Relaxed structures: SrRu4Sb12

In SrRu4Sb12, one Sb atom in 24 was replaced by Ge or Bi. All runs used one cell of 34 atoms, in which the atoms and the lattice relaxed.

SrRu4Sb12 (Im-3), relaxed in r2SCAN+D3(BJ)-ATM:
{"group": "Im-3", "cell": {"a": 9.317}, "sites": [["Ru", "8c", 0.25, 0.25, 0.25], ["Sb", "24g", 0, 0.1586, 0.3433], ["Sr", "2a", 0, 0, 0]]}

Ge substituting for Sb in SrRu4Sb12 (Im-3), 1 in 24, relaxed in r2SCAN:
34
Lattice="-0.0119 9.3735 0 9.3616 -0.012 0 0 0 -9.3056" pbc="T T T"
Sb 0.012 3.219 -7.834
Sb 3.158 4.686 -7.833
Sb 6.113 4.655 -7.823
Sb -0.006 6.162 -7.833
Ru 2.345 2.332 -6.982
Ru 7.015 2.29 -7.046
Ru 2.327 7.033 -6.978
Ru 7.005 7.031 -6.987
Sb 1.483 -0.001 -6.125
Sb 4.686 1.451 -6.143
Sb 4.662 7.893 -6.117
Sb 7.89 9.362 -6.115
Sb 1.466 3.19 -4.653
Sb 7.867 3.168 -4.653
Sr 4.613 4.668 -4.653
Sb 7.867 6.129 -4.653
Sb 1.458 6.162 -4.653
Sb 1.483 -0.001 -3.181
Sb 4.686 1.451 -3.163
Sb 4.662 7.893 -3.189
Sb 7.89 9.362 -3.191
Ru 2.345 2.332 -2.323
Ru 7.015 2.29 -2.26
Ru 2.327 7.033 -2.327
Ru 7.005 7.031 -2.318
Sb 0.012 3.219 -1.472
Sb 3.158 4.686 -1.472
Sb 6.113 4.655 -1.483
Sb -0.006 6.162 -1.472
Sr 0.002 0.054 0
Sb 3.346 1.5 0
Ge 6.22 1.875 0
Sb 6.114 7.607 0
Sb 3.219 7.909 0

Ge substituting for Sb in SrRu4Sb12 (Im-3), 1 in 24, relaxed in PBEsol:
34
Lattice="-0.0129 9.3012 0 9.2929 -0.0129 0 0 0 -9.2381" pbc="T T T"
Sb 0.009 3.19 -7.769
Sb 6.081 4.62 -7.765
Sb 3.134 4.65 -7.774
Sb 9.282 6.106 -7.77
Ru 6.964 2.272 -6.989
Ru 2.328 2.314 -6.932
Ru 2.308 6.978 -6.927
Ru 6.952 6.972 -6.932
Sb 1.479 -0.001 -6.086
Sb 4.652 1.445 -6.105
Sb 4.628 7.825 -6.079
Sb 7.825 9.286 -6.074
Sb 7.8 3.128 -4.619
Sb 1.46 3.16 -4.619
Sr 4.585 4.631 -4.619
Sb 1.451 6.116 -4.619
Sb 7.803 6.086 -4.619
Sb 1.479 -0.001 -3.152
Sb 4.628 7.825 -3.16
Sb 7.825 9.286 -3.165
Sb 4.652 1.445 -3.134
Ru 2.328 2.314 -2.306
Ru 2.308 6.978 -2.311
Ru 6.952 6.972 -2.306
Ru 6.964 2.272 -2.249
Sb 0.009 3.19 -1.469
Sb 6.081 4.62 -1.474
Sb 3.134 4.65 -1.464
Sb 9.282 6.106 -1.468
Sr 9.292 0.046 0
Sb 3.323 1.501 0
Ge 6.164 1.822 0
Sb 6.069 7.6 0
Sb 3.182 7.842 0

Ge substituting for Sb in SrRu4Sb12 (Im-3), 1 in 24, relaxed in r2SCAN+D3(BJ)-ATM:
34
Lattice="-0.0139 9.3349 0 9.3242 -0.0139 0 0 0 -9.2654" pbc="T T T"
Sb 0.011 3.209 -7.8
Sb 6.087 4.635 -7.791
Sb 3.147 4.667 -7.801
Sb -0.008 6.134 -7.798
Ru 2.336 2.322 -6.954
Ru 6.986 2.278 -7.015
Ru 6.975 7.001 -6.956
Ru 2.316 7.004 -6.948
Sb 1.478 -0.002 -6.096
Sb 4.666 1.443 -6.114
Sb 4.642 7.86 -6.089
Sb 7.856 9.321 -6.086
Sb 1.458 3.177 -4.633
Sb 7.833 3.152 -4.633
Sr 4.595 4.65 -4.633
Sb 1.449 6.132 -4.633
Sb 7.834 6.1 -4.633
Sb 1.478 -0.002 -3.169
Sb 4.666 1.443 -3.152
Sb 4.642 7.86 -3.176
Sb 7.856 9.321 -3.18
Ru 2.336 2.322 -2.312
Ru 6.986 2.278 -2.251
Ru 2.316 7.004 -2.317
Ru 6.975 7.001 -2.309
Sb 0.011 3.209 -1.466
Sb 6.087 4.635 -1.474
Sb 3.147 4.667 -1.465
Sb -0.008 6.134 -1.467
Sr 0 0.051 0
Sb 3.333 1.493 0
Ge 6.191 1.858 0
Sb 6.088 7.587 0
Sb 3.205 7.878 0

Ge substituting for Sb in SrRu4Sb12 (Im-3), 1 in 24, relaxed in HSE06:
34
Lattice="-0.0104 9.3058 0 9.2959 -0.0104 0 0 0 -9.245" pbc="T T T"
Sb 0.013 3.209 -7.776
Sb 6.07 4.62 -7.774
Sb 3.136 4.652 -7.794
Sb -0.004 6.109 -7.781
Ru 6.973 2.276 -6.998
Ru 2.326 2.315 -6.937
Ru 2.311 6.983 -6.936
Ru 6.957 6.982 -6.943
Sb 1.477 -0.001 -6.074
Sb 4.654 1.436 -6.108
Sb 4.628 7.849 -6.076
Sb 7.834 9.294 -6.065
Sb 7.82 3.142 -4.623
Sb 1.454 3.168 -4.623
Sr 4.577 4.64 -4.623
Sb 1.442 6.117 -4.623
Sb 7.82 6.089 -4.623
Sb 1.477 -0.001 -3.171
Sb 4.628 7.849 -3.169
Sb 7.834 9.294 -3.181
Sb 4.654 1.436 -3.137
Ru 2.326 2.315 -2.308
Ru 2.311 6.983 -2.309
Ru 6.957 6.982 -2.302
Ru 6.973 2.276 -2.247
Sb 0.013 3.209 -1.469
Sb 6.07 4.62 -1.471
Sb 3.136 4.652 -1.452
Sb -0.004 6.109 -1.464
Sr 0.019 0.058 0
Sb 3.348 1.494 0
Ge 6.122 1.871 0
Sb 6.062 7.519 0
Sb 3.207 7.849 0

Bi substituting for Sb in SrRu4Sb12 (Im-3), 1 in 24, relaxed in r2SCAN:
34
Lattice="-0.0086 9.3638 0 9.3669 -0.0086 0 0 0 -9.3864" pbc="T T T"
Sb 9.358 3.199 -7.895
Sb 3.194 4.679 -7.913
Sb 6.163 4.676 -7.904
Sb -0.003 6.147 -7.897
Ru 2.331 2.34 -7.038
Ru 7.028 2.359 -6.987
Ru 2.34 7.022 -7.04
Ru 7.024 7.02 -7.039
Sb 7.883 0.002 -6.16
Sb 4.674 1.469 -6.175
Sb 4.681 7.893 -6.182
Sb 1.479 9.359 -6.164
Sb 1.482 3.2 -4.693
Sb 7.922 3.215 -4.693
Sr 4.686 4.683 -4.693
Sb 1.471 6.169 -4.693
Sb 7.902 6.18 -4.693
Sb 7.883 0.002 -3.226
Sb 4.674 1.469 -3.212
Sb 4.681 7.893 -3.204
Sb 1.479 9.359 -3.222
Ru 7.028 2.359 -2.399
Ru 2.331 2.34 -2.348
Ru 2.34 7.022 -2.347
Ru 7.024 7.02 -2.347
Sb 9.358 3.199 -1.491
Sb 3.194 4.679 -1.474
Sb 6.163 4.676 -1.483
Sb -0.003 6.147 -1.489
Sb 3.139 1.48 0
Bi 6.129 1.474 0
Sb 6.15 7.812 0
Sb 3.209 7.863 0
Sr 0.006 9.317 0

Bi substituting for Sb in SrRu4Sb12 (Im-3), 1 in 24, relaxed in PBEsol:
34
Lattice="-0.0101 9.2958 0 9.2978 -0.0101 0 0 0 -9.3203" pbc="T T T"
Sb 3.164 4.645 -7.852
Sb 9.289 3.168 -7.835
Sb 6.123 4.641 -7.844
Sb -0.004 6.107 -7.836
Ru 2.315 2.323 -6.988
Ru 2.322 6.971 -6.991
Ru 6.972 6.968 -6.989
Ru 6.975 2.341 -6.939
Sb 7.818 0.001 -6.122
Sb 4.639 1.463 -6.137
Sb 4.646 7.83 -6.144
Sb 1.472 9.291 -6.125
Sb 1.477 3.172 -4.66
Sb 7.86 3.188 -4.66
Sr 4.653 4.648 -4.66
Sb 1.465 6.13 -4.66
Sb 7.838 6.142 -4.66
Sb 7.818 0.001 -3.198
Sb 4.639 1.463 -3.184
Sb 4.646 7.83 -3.177
Sb 1.472 9.291 -3.195
Ru 6.975 2.341 -2.381
Ru 2.315 2.323 -2.332
Ru 2.322 6.971 -2.33
Ru 6.972 6.968 -2.332
Sb 9.289 3.168 -1.485
Sb 3.164 4.645 -1.468
Sb 6.123 4.641 -1.477
Sb -0.004 6.107 -1.484
Sb 3.108 1.474 0
Bi 6.087 1.463 0
Sb 6.107 7.746 0
Sb 3.179 7.801 0
Sr 0.003 9.246 0

Bi substituting for Sb in SrRu4Sb12 (Im-3), 1 in 24, relaxed in r2SCAN+D3(BJ)-ATM:
34
Lattice="-0.0107 9.325 0 9.3278 -0.0107 0 0 0 -9.3463" pbc="T T T"
Sb 9.318 3.185 -7.863
Sb 3.181 4.658 -7.88
Sb 6.135 4.655 -7.871
Sb -0.004 6.12 -7.865
Ru 2.321 2.329 -7.008
Ru 6.998 2.348 -6.956
Ru 2.33 6.992 -7.01
Ru 6.994 6.991 -7.009
Sb 4.661 7.86 -6.154
Sb 7.851 0 -6.133
Sb 4.653 1.461 -6.147
Sb 1.469 9.319 -6.136
Sb 1.475 3.186 -4.673
Sb 7.891 3.203 -4.673
Sr 4.665 4.662 -4.673
Sb 1.462 6.141 -4.673
Sb 7.871 6.154 -4.673
Sb 7.851 0 -3.214
Sb 4.653 1.461 -3.2
Sb 4.661 7.86 -3.192
Sb 1.469 9.319 -3.21
Ru 6.998 2.348 -2.39
Ru 2.321 2.329 -2.338
Ru 2.33 6.992 -2.337
Ru 6.994 6.991 -2.337
Sb 9.318 3.185 -1.483
Sb 3.181 4.658 -1.467
Sb 6.135 4.655 -1.475
Sb -0.004 6.12 -1.481
Sb 3.123 1.472 0
Bi 6.103 1.467 0
Sb 3.194 7.831 0
Sb 6.121 7.778 0
Sr 0.003 9.279 0

Bi substituting for Sb in SrRu4Sb12 (Im-3), 1 in 24, relaxed in HSE06:
34
Lattice="-0.0076 9.2966 0 9.2995 -0.0076 0 0 0 -9.3208" pbc="T T T"
Sb 3.169 4.645 -7.865
Sb 6.121 4.646 -7.859
Sb 9.291 3.185 -7.838
Sb -0.001 6.095 -7.841
Ru 2.314 2.323 -6.988
Ru 2.324 6.972 -6.991
Ru 6.976 6.973 -6.991
Ru 6.976 2.343 -6.94
Sb 7.826 0.004 -6.108
Sb 4.639 1.448 -6.133
Sb 4.648 7.845 -6.14
Sb 1.471 9.292 -6.111
Sb 1.462 3.175 -4.66
Sb 7.874 3.19 -4.66
Sr 4.651 4.645 -4.66
Sb 1.45 6.127 -4.66
Sb 7.856 6.139 -4.66
Sb 7.826 0.004 -3.213
Sb 4.639 1.448 -3.188
Sb 4.648 7.845 -3.181
Sb 1.471 9.292 -3.21
Ru 6.976 2.343 -2.38
Ru 2.314 2.323 -2.332
Ru 2.324 6.972 -2.33
Ru 6.976 6.973 -2.33
Sb 9.291 3.185 -1.482
Sb 3.169 4.645 -1.455
Sb 6.121 4.646 -1.462
Sb -0.001 6.095 -1.48
Sb 3.129 1.471 0
Bi 6.077 1.467 0
Sb 3.197 7.806 0
Sb 6.096 7.755 0
Sr 0.008 9.251 0
